Monoclinic NaInCl4 from first principles

This crystal was derived from AgInCl4 (C2/m; itself made from CdCl2 by substitution) by replacing Ag by Na.

Method
We optimised the atoms and lattice with plane-wave PBE+D3(BJ) in VASP, keeping the symmetry.

Computing times, on virtual CPUs of a shared server
Method | k-points | One run
PBE+D3(BJ) (VASP) | 7×7×4 | 2.5 min on 1 CPU
One run is the wall time to compute the 6-atom cell from scratch, at fixed geometry with those k-points, plus any analysis of its bands, orbitals and charges, which differs between methods.

Structure
The crystal is monoclinic (C2/m). Its primitive cell in fractional coordinates:
a, b, c = 6.236, 6.236, 6.875 Å; α, β, γ = 102.37°, 102.37°, 36.03°
Cl 0.8787 0.8787 0.6581
Cl 0.6247 0.6247 0.8992
Cl 0.3753 0.3753 0.1008
Cl 0.1213 0.1213 0.3419
Na 0.5 0.5 0.5
In 0 0 0

Na has 6 Cl at 2.77 to 2.81 Å; In has 6 Cl at 2.46 to 2.62 Å.

Properties
Property | PBE+D3(BJ)
Band gap (eV) | 3.23
Formation energy (eV/atom) | −1.463
Volume per atom (Å³) | 25.54
Harmonic-mean electron mass (m_e) | 0.535

In PBE+D3(BJ) the gap is direct; the valence edge is mainly Cl p; the conduction edge is mainly In s and Cl p.